Crystal record: Sc6Ni2PdZn3 (Cmmm)

Sc6Ni2PdZn3 was built from Sc2PdZn (P4/mmm) by replacing 66.7% of the Pd by Ni in an ordered pattern.

Our DFT code relaxed the cell in PBEsol, with our DFT code's soft PAW datasets, plane waves to 420 eV, Gaussian smearing of 0.1 eV. A copy was also relaxed with the machine-learned potential MACE-MPA-0, r2SCAN (our DFT code) and BEEF-vdW (VASP).

Computing times, on virtual CPUs of a shared AMD EPYC server
Method | k-points | One run
PBEsol (our DFT code) | 7×5×7 | 78 s on 1 CPU
BEEF-vdW (VASP) | 7×5×7 | not given
r2SCAN (our DFT code) | 7×5×7 | 78 s on 1 CPU
MACE-MPA-0 | n/a | under 1 s on 1 CPU
One run is the wall time to compute the 12-atom cell from scratch, at fixed geometry with those k-points, plus any analysis of its bands, orbitals and charges, which differs between methods.

The properties listed below are for a state with no moment on Ni. BEEF-vdW is a GGA with nonlocal correlation for dispersion forces, fitted with surface chemistry in mind. The density of states is a broadened average over interpolated bands, and can be 20% or more from the value at the Fermi level itself.

The crystal is orthorhombic, Cmmm (No. 65), with a = 4.569 Å, b = 13.705 Å, c = 6.509 Å. Its sites are Sc 8n (0, 0.3297, 0.236), 4k (0, 0, 0.240); Zn 4j (0, 0.1650, 1/2), 2c (0, 1/2, 1/2); Ni 4i (0, 0.1653, 0); Pd 2b (0, 1/2, 0).

Property | PBEsol | MACE-MPA-0 | r2SCAN | BEEF-vdW
Formation energy (eV/atom) | −0.504 | −0.504 | −0.523 | −0.498
Volume per atom (Å³) | 16.98 | 17.65 | 17.43 | 17.90
Bulk modulus (GPa) | 99 | 79 | 97 | n/a
Density of states within 0.4 eV of E_F (states/eV per atom) | 0.72 | n/a | 0.64 | 0.78
Shear modulus (GPa) | 46 | 42 | 48 | n/a
Debye temperature from elasticity (K) | 368 | 354 | 379 | n/a

It has no band gap in PBEsol, and the states at the Fermi level are mainly Sc d.

At 0 K, PBEsol finds no imaginary vibration at the zone centre, though MACE-MPA-0 finds a vibration that is very soft or unstable. Its PBEsol energy of mixing from Sc2PdZn and Sc2NiZn in the P4/mmm structure is +7 meV/atom.